Computed properties of BaAgI3 (C2/m)

The starting structure is a calculated one from the Alexandria database (agm003713183).

Method
We optimised the atoms and lattice with plane-wave r2SCAN in our DFT code, keeping the symmetry. We then ran the hybrid HSE06 (our DFT code) on the result. For comparison we relaxed it with PBEsol (our DFT code).

Computing times, on virtual CPUs of a shared AMD EPYC server
Method | k-points | One run
r2SCAN (our DFT code) | 3×3×5 | 83 s on 1 CPU
PBEsol (our DFT code) | 3×3×5 | 51 s on 1 CPU
r2SCAN+D4 (our DFT code) | 3×3×5 | 43 s on 1 CPU
HLE17 (VASP) | 3×3×5 | not given
HISS (our DFT code) | 2×2×3 | 59 s on 2 CPUs
HSE06 (our DFT code) | 2×2×3 | 56 s on 2 CPUs
One run is the wall time to compute the 10-atom cell from scratch, at fixed geometry with those k-points, plus any analysis of its bands, orbitals and charges, which differs between methods.

Spin-orbit coupling is left out of the properties listed below, though the crystal holds I. The formation energy's elemental references include the I2 molecule.

Properties
Band gap (eV): r2SCAN gives 3.26, HSE06 gives 3.75, PBEsol gives 2.61
Formation energy (eV/atom): r2SCAN gives −1.492, PBEsol gives −1.333
Volume per atom (Å³): r2SCAN gives 41.68, PBEsol gives 39.03
Mean static permittivity: r2SCAN gives 8.2, PBEsol gives 8.3

In r2SCAN the gap is direct; the valence edge is mainly I p; the conduction edge is mainly Ag s and I s.

Stability
At 0 K, r2SCAN finds no imaginary vibration at the zone centre.

Structure
The crystal is monoclinic (C2/m). Its primitive cell in JSON:
{"lattice_angstrom": [[7.5909, -5.3894, 0.0358], [7.5909, 5.3894, 0.0358], [-0.0332, 0.0, 5.0935]], "species": ["Ag", "Ag", "I", "I", "I", "I", "I", "I", "Ba", "Ba"], "fractional": [[0.8093, 0.1907, 0.0], [0.1907, 0.8093, 0.0], [0.1045, 0.1045, 0.7388], [0.8955, 0.8955, 0.2612], [0.835, 0.4495, 0.2561], [0.165, 0.5505, 0.7439], [0.5505, 0.165, 0.7439], [0.4495, 0.835, 0.2561], [0.2615, 0.2615, 0.2372], [0.7385, 0.7385, 0.7628]]}